Crystal record: Na2Ag2Cl3Br (P4/mmm)

Na2Ag2Cl3Br was built from Na4Cl3Br (Pm-3m) by replacing 50% of the Na by Ag in an ordered pattern.

r2SCAN: meta-GGA DFT (our DFT code), gave the structure
HSE06: hybrid DFT (VASP), at the r2SCAN geometry
PBEsol: plane-wave DFT (our DFT code), relaxed for itself
PET-MAD-S 1.6: machine-learned potential, relaxed for itself

Computing times, on virtual CPUs of a shared AMD EPYC server
Method | k-points | One run
r2SCAN (our DFT code) | 4×4×4 | 22 s on 1 CPU
PBEsol (our DFT code) | 4×4×4 | 21 s on 1 CPU
r2SCAN+D3(BJ)-ATM (our DFT code) | 4×4×4 | 16 s on 1 CPU
r2SCAN-L (VASP) | 4×4×4 | not given
HSE06 (VASP) | 3×3×3 | not given
DD-r2SCANH (VASP) | 3×3×3 | not given
HSE06+BSE (VASP) | 6×6×6 | not given
PET-MAD-S 1.6 | n/a | under 1 s on 1 CPU
One run is the wall time to compute the 8-atom cell from scratch, at fixed geometry with those k-points, plus any analysis of its bands, orbitals and charges, which differs between methods. One run of DD-r2SCANH (VASP) leaves out the run for its permittivity. The time of a method with +BSE in its name includes its semilocal bands and screening, but not the run whose gap it borrows.

The formation energy's elemental references include the Br2 molecule.

Tetragonal, P4/mmm (No. 123), with a = 5.676 Å, c = 5.584 Å
Ag 1a (0, 0, 0), 1c (1/2, 1/2, 0)
Na 2e (0, 1/2, 1/2)
Cl 2f (0, 1/2, 0), 1b (0, 0, 1/2)
Br 1d (1/2, 1/2, 1/2)

Na has 2 Br at 2.84 and 4 Cl at 2.79 to 2.84 Å.

Property | r2SCAN | HSE06 | PBEsol | PET-MAD-S 1.6
Band gap (eV) | 1.63 | 2.47 | 0.83 | n/a
Formation energy (eV/atom) | −1.320 | n/a | −1.095 | −1.333
Volume per atom (Å³) | 22.49 | n/a | 21.67 | 22.70
Mean static permittivity | 9.8 | n/a | 12.4 | n/a
Bulk modulus (GPa) | n/a | n/a | 38 | 37
Harmonic-mean electron mass (m_e) | 0.311 | n/a | 0.278 | n/a
Harmonic-mean hole mass (m_e) | 0.61 | n/a | 0.54 | n/a

In r2SCAN the gap is indirect; the valence edge is mainly Ag d, Br p and Cl p; the conduction edge is mainly Ag s. The hybrid DD-r2SCANH in the program VASP disagrees on the band gap, giving 3.81 eV. Excitons were added by the Bethe-Salpeter equation (HSE06+BSE, in VASP), on r2SCAN bands moved rigidly to the gap of HSE06. In tests, such excitons' binding energies lay 10 to 90% above those of published calculations. The ions are held still. In a polar crystal their screening weakens the real binding, at times severalfold if it is well under 1 eV. The equation's k-mesh and limited bands can put its refractive index 5% off, or 10% near the absorption edge. HSE06's gap is often 1 to 3 eV too narrow in a wide-gap crystal, and about 1 eV in a thin film, which puts the excitons too low by as much, and an index up to 15% too high. In HSE06+BSE, the lowest direct exciton's binding energy is 0.91 eV and the mean refractive index at 589 nm is 2.01. The binding energy counts from the smallest direct gap, and that exciton is dark or weak.

At 0 K, r2SCAN finds no imaginary vibration at the zone centre, though AM05 in the program VASP finds a vibration that is very soft or unstable. Its r2SCAN energy of mixing from Na4Cl3Br and Ag4Cl3Br in the Pm-3m structure is +6 meV/atom.